Relaxed structures: Sc7GaN8

One point defect at a time was put into Sc7GaN8: N vacancy (site 3 of 4); Sc vacancy (site 2 of 4); H interstitial. The perfect cell has 32 atoms. Its lattice was held, and the atoms relaxed.

Sc7GaN8 (C2/m), relaxed in r2SCAN+D3(BJ)-ATM:
{"group": "C2/m", "cell": {"a": 13.783, "b": 3.153, "c": 10.43, "beta": 128.57}, "sites": [["Ga", "2b", 0, 0.5, 0], ["N", "4i", 0.0602, 0, 0.1803], ["N", "4i", 0.062, 0.5, 0.6883], ["N", "4i", 0.1876, 0.5, 0.0629], ["N", "4i", 0.1878, 0, 0.5619], ["Sc", "2c", 0, 0, 0.5], ["Sc", "4i", 0.1243, 0.5, 0.3723], ["Sc", "4i", 0.1244, 0, 0.877], ["Sc", "4i", 0.248, 0, 0.2472]]}

A neutral N vacancy (site 3 of 4) in Sc7GaN8 (C2/m), 32-atom cell, relaxed in r2SCAN:
31
Lattice="0 -6.32 0 6.9082 -1.58 0.0109 0.3765 1.58 8.1744" pbc="T T T"
N 2.206 -4.749 0.528
N 2.189 -1.574 0.524
Sc 4.402 -4.692 0.961
Sc 4.404 -1.627 0.956
N 6.558 -4.753 1.481
N 6.551 -1.565 1.496
Sc 1.837 -3.155 2.031
Sc 1.73 -0.007 1.988
N 4.018 -3.16 2.55
Sc 6.27 -6.309 3.077
Sc 6.176 -3.165 3.062
N 1.452 -4.745 3.582
N 1.464 -1.573 3.58
Sc 3.626 -4.697 4.147
Sc 3.625 -1.623 4.143
N 5.826 -4.745 4.596
N 5.822 -1.573 4.593
Sc 1.08 -3.157 5.146
Sc 1.106 -0.003 5.12
N 3.269 -3.16 5.623
N 3.272 0 5.619
Sc 5.466 -0.002 6.13
Sc 5.483 -3.159 6.152
N 0.717 -4.742 6.722
N 0.718 -1.578 6.714
Sc 2.905 -4.74 7.19
Sc 2.883 -1.582 7.175
N 5.112 -4.74 7.689
N 5.103 -1.58 7.675
Ga 7.25 -4.736 8.183
Ga 0.398 -0.01 8.152

A neutral N vacancy (site 3 of 4) in Sc7GaN8 (C2/m), 32-atom cell, relaxed in PBEsol:
31
Lattice="0 -6.2837 0 6.8675 -1.5709 0.0119 0.3757 1.5709 8.1207" pbc="T T T"
N 2.198 -4.722 0.527
N 2.184 -1.565 0.524
Sc 4.372 -4.666 0.956
Sc 4.375 -1.618 0.951
N 6.518 -4.725 1.479
N 6.512 -1.556 1.496
Sc 1.828 -3.137 2.022
Sc 1.721 -0.008 1.977
N 3.994 -3.142 2.534
Sc 6.141 -3.147 3.042
Sc 6.234 -6.273 3.057
N 1.443 -4.718 3.558
N 1.457 -1.563 3.556
Sc 3.606 -4.67 4.12
Sc 3.604 -1.614 4.115
N 5.791 -4.718 4.567
N 5.786 -1.563 4.565
Sc 1.075 -3.138 5.114
Sc 1.1 -0.002 5.088
N 3.251 -3.142 5.582
N 3.254 0 5.583
Sc 5.432 -6.285 6.087
Sc 5.45 -3.14 6.109
N 0.715 -4.716 6.673
N 0.716 -1.57 6.663
Sc 2.894 -4.713 7.141
Sc 2.871 -1.571 7.127
N 5.075 -4.713 7.637
N 5.065 -1.571 7.624
Ga 7.215 -4.709 8.129
Ga 0.396 -0.009 8.102

A neutral N vacancy (site 3 of 4) in Sc7GaN8 (C2/m), 32-atom cell, relaxed in r2SCAN+D3(BJ)-ATM:
31
Lattice="0 -6.3069 0 6.8913 -1.5767 0.0108 0.3755 1.5767 8.1546" pbc="T T T"
N 2.199 -4.739 0.526
N 2.183 -1.571 0.523
Sc 4.391 -4.684 0.96
Sc 4.392 -1.623 0.955
N 6.542 -4.743 1.477
N 6.535 -1.562 1.491
Sc 1.832 -3.149 2.026
Sc 1.727 -0.007 1.985
N 4.008 -3.154 2.544
Sc 6.252 -6.297 3.068
Sc 6.162 -3.158 3.053
N 1.449 -4.735 3.573
N 1.46 -1.569 3.571
Sc 3.618 -4.688 4.135
Sc 3.616 -1.619 4.132
N 5.812 -4.735 4.584
N 5.807 -1.569 4.582
Sc 1.078 -3.15 5.134
Sc 1.102 -0.003 5.109
N 3.262 -3.153 5.609
N 3.264 0 5.606
Sc 5.469 -3.153 6.137
Sc 5.452 -0.002 6.115
N 0.716 -4.732 6.706
N 0.717 -1.574 6.698
Sc 2.898 -4.73 7.172
Sc 2.877 -1.578 7.157
N 5.1 -4.73 7.67
N 5.091 -1.577 7.656
Ga 0.395 -0.009 8.133
Ga 7.235 -4.726 8.163

A neutral Sc vacancy (site 2 of 4) in Sc7GaN8 (C2/m), 32-atom cell, spin-polarized, relaxed in r2SCAN:
31
Lattice="0 -6.32 0 6.9082 -1.58 0.0109 0.3765 1.58 8.1744" pbc="T T T"
N 2.144 -4.81 0.58
N 2.121 -1.504 0.583
Sc 4.355 -4.725 0.953
Sc 4.373 -1.596 0.973
N 6.571 -4.76 1.506
N 6.547 -1.564 1.543
Sc 1.817 -3.156 1.939
Sc 1.793 -0.002 2.066
N 4.014 -6.322 2.54
N 4.007 -3.159 2.509
Sc 6.191 -6.32 3.053
Sc 6.19 -3.159 3.054
N 1.44 -4.737 3.595
N 1.448 -1.575 3.619
Sc 3.638 -4.742 4.048
Sc 3.619 -1.576 4.139
N 5.839 -4.735 4.595
N 5.811 -1.584 4.619
Sc 1.108 -3.142 5.172
Sc 1.121 -0.025 5.206
N 3.285 -3.24 5.526
N 3.289 0.076 5.532
Sc 5.382 -3.147 6.156
Sc 5.43 -0.016 6.176
N 0.74 -4.71 6.686
N 0.628 -1.589 6.73
Sc 2.886 -4.754 7.173
N 5.028 -4.747 7.646
N 5.32 -1.586 7.705
Ga 0.53 -3.107 8.165
Ga 0.454 -0.046 8.169

A neutral Sc vacancy (site 2 of 4) in Sc7GaN8 (C2/m), 32-atom cell, spin-polarized, relaxed in PBEsol (doubtful):
31
Lattice="0 -6.2837 0 6.8675 -1.5709 0.0119 0.3757 1.5709 8.1207" pbc="T T T"
N 2.146 -4.786 0.583
N 2.128 -1.493 0.586
Sc 4.319 -4.695 0.953
Sc 4.339 -1.585 0.97
N 6.529 -4.729 1.504
N 6.507 -1.553 1.543
Sc 1.807 -3.138 1.93
Sc 1.782 -0.002 2.051
N 3.991 -6.288 2.524
N 3.984 -3.138 2.494
Sc 6.153 -6.282 3.038
Sc 6.153 -3.141 3.035
N 1.434 -4.709 3.569
N 1.443 -1.569 3.594
Sc 3.618 -4.714 4.028
Sc 3.598 -1.569 4.113
N 5.805 -4.711 4.563
N 5.775 -1.573 4.589
Sc 1.102 -3.118 5.149
Sc 1.118 -0.032 5.177
N 3.265 -3.226 5.484
N 3.275 0.078 5.496
Sc 5.358 -3.124 6.119
Sc 5.391 -0.016 6.132
N 0.739 -4.692 6.635
N 0.62 -1.588 6.657
Sc 2.873 -4.726 7.125
N 5 -4.717 7.596
N 5.28 -1.569 7.658
Ga 0.527 -3.087 8.107
Ga 0.452 -0.051 8.108

A neutral Sc vacancy (site 2 of 4) in Sc7GaN8 (C2/m), 32-atom cell, spin-polarized, relaxed in r2SCAN+D3(BJ)-ATM:
31
Lattice="0 -6.3069 0 6.8913 -1.5767 0.0108 0.3755 1.5767 8.1546" pbc="T T T"
N 2.139 -4.799 0.577
N 2.119 -1.503 0.579
Sc 4.344 -4.714 0.951
Sc 4.359 -1.594 0.97
N 6.553 -4.749 1.504
N 6.532 -1.56 1.535
Sc 1.812 -3.15 1.934
Sc 1.79 -0.001 2.06
N 4.004 -6.309 2.534
N 3.997 -3.152 2.504
Sc 6.175 -6.307 3.045
Sc 6.175 -3.152 3.046
N 1.437 -4.727 3.586
N 1.445 -1.572 3.608
Sc 3.629 -4.732 4.039
Sc 3.61 -1.573 4.128
N 5.825 -4.724 4.585
N 5.797 -1.581 4.607
Sc 1.105 -3.136 5.16
Sc 1.119 -0.024 5.193
N 3.278 -3.231 5.516
N 3.281 0.075 5.521
Sc 5.369 -3.139 6.141
Sc 5.417 -0.017 6.16
N 0.739 -4.701 6.669
N 0.631 -1.585 6.716
Sc 2.879 -4.743 7.155
N 5.023 -4.737 7.629
N 5.305 -1.583 7.686
Ga 0.517 -3.108 8.148
Ga 0.452 -0.045 8.151

A neutral H interstitial in Sc7GaN8 (C2/m), 32-atom cell, relaxed in r2SCAN:
33
Lattice="0 -6.32 0 6.9082 -1.58 0.0109 0.3765 1.58 8.1744" pbc="T T T"
Ga 0.06 -4.969 0.164
Ga 0.07 -1.451 0.172
N 2.148 -4.795 0.533
N 2.156 -1.621 0.538
Sc 4.405 -4.786 1.011
Sc 4.357 -1.63 1.039
N 6.586 -4.78 1.431
N 6.564 -1.628 1.547
Sc 1.823 -3.212 2.042
Sc 1.863 -0.044 2.09
N 4.018 -6.367 2.565
N 4.018 -3.208 2.559
Sc 6.18 -6.367 3.104
Sc 6.186 -3.21 3.096
N 1.451 -4.785 3.607
N 1.452 -1.629 3.614
Sc 3.648 -4.789 4.102
Sc 3.639 -1.626 4.109
N 5.832 -4.792 4.604
N 5.831 -1.624 4.608
Sc 1.097 -3.226 5.118
Sc 1.099 -0.027 5.13
N 3.272 -3.209 5.647
N 3.267 -0.048 5.654
Sc 5.412 -3.207 6.122
Sc 5.468 -0.048 6.192
N 0.749 -1.629 6.598
N 0.722 -4.794 6.781
Sc 2.922 -4.79 7.182
Sc 2.931 -1.626 7.181
H 7.103 -3.211 7.465
N 5.123 -4.786 7.681
N 5.102 -1.629 7.678

A neutral H interstitial in Sc7GaN8 (C2/m), 32-atom cell, relaxed in PBEsol:
33
Lattice="0 -6.2837 0 6.8675 -1.5709 0.0119 0.3757 1.5709 8.1207" pbc="T T T"
Ga 0.075 -4.933 0.16
Ga 0.08 -1.452 0.161
N 2.153 -4.768 0.534
N 2.159 -1.611 0.538
Sc 4.374 -4.759 1.005
Sc 4.337 -1.621 1.031
N 6.549 -4.755 1.43
N 6.529 -1.619 1.546
Sc 1.819 -3.193 2.035
Sc 1.854 -0.046 2.076
N 3.998 -6.33 2.55
N 3.997 -3.19 2.543
Sc 6.149 -6.329 3.08
Sc 6.153 -3.193 3.072
N 1.446 -4.757 3.584
N 1.446 -1.62 3.592
Sc 3.627 -4.763 4.074
Sc 3.618 -1.615 4.081
N 5.798 -4.763 4.575
N 5.798 -1.615 4.578
Sc 1.09 -3.207 5.09
Sc 1.092 -0.027 5.099
N 3.251 -3.188 5.61
N 3.249 -0.049 5.617
Sc 5.373 -3.187 6.072
Sc 5.437 -0.047 6.147
N 0.739 -1.617 6.576
N 0.724 -4.764 6.723
Sc 2.914 -4.763 7.134
Sc 2.917 -1.615 7.137
H 6.985 -3.197 7.421
N 5.089 -4.756 7.626
N 5.071 -1.621 7.624

A neutral H interstitial in Sc7GaN8 (C2/m), 32-atom cell, relaxed in r2SCAN+D3(BJ)-ATM:
33
Lattice="0 -6.3069 0 6.8913 -1.5767 0.0108 0.3755 1.5767 8.1546" pbc="T T T"
Ga 0.058 -4.957 0.16
Ga 0.065 -1.45 0.167
N 2.144 -4.785 0.531
N 2.151 -1.617 0.536
Sc 4.393 -4.776 1.01
Sc 4.347 -1.627 1.037
N 6.57 -4.771 1.429
N 6.548 -1.624 1.543
Sc 1.818 -3.205 2.037
Sc 1.857 -0.045 2.084
N 4.009 -6.353 2.559
N 4.008 -3.201 2.553
Sc 6.166 -6.353 3.094
Sc 6.172 -3.204 3.087
N 1.448 -4.775 3.598
N 1.448 -1.626 3.606
Sc 3.639 -4.78 4.092
Sc 3.63 -1.622 4.099
N 5.818 -4.782 4.594
N 5.817 -1.621 4.597
Sc 1.095 -3.22 5.107
Sc 1.096 -0.027 5.118
N 3.264 -3.202 5.634
N 3.26 -0.048 5.64
Sc 5.399 -3.2 6.106
Sc 5.456 -0.047 6.175
N 0.747 -1.626 6.588
N 0.721 -4.783 6.762
Sc 2.916 -4.78 7.165
Sc 2.924 -1.622 7.165
H 7.076 -3.204 7.45
N 5.114 -4.776 7.663
N 5.095 -1.626 7.66
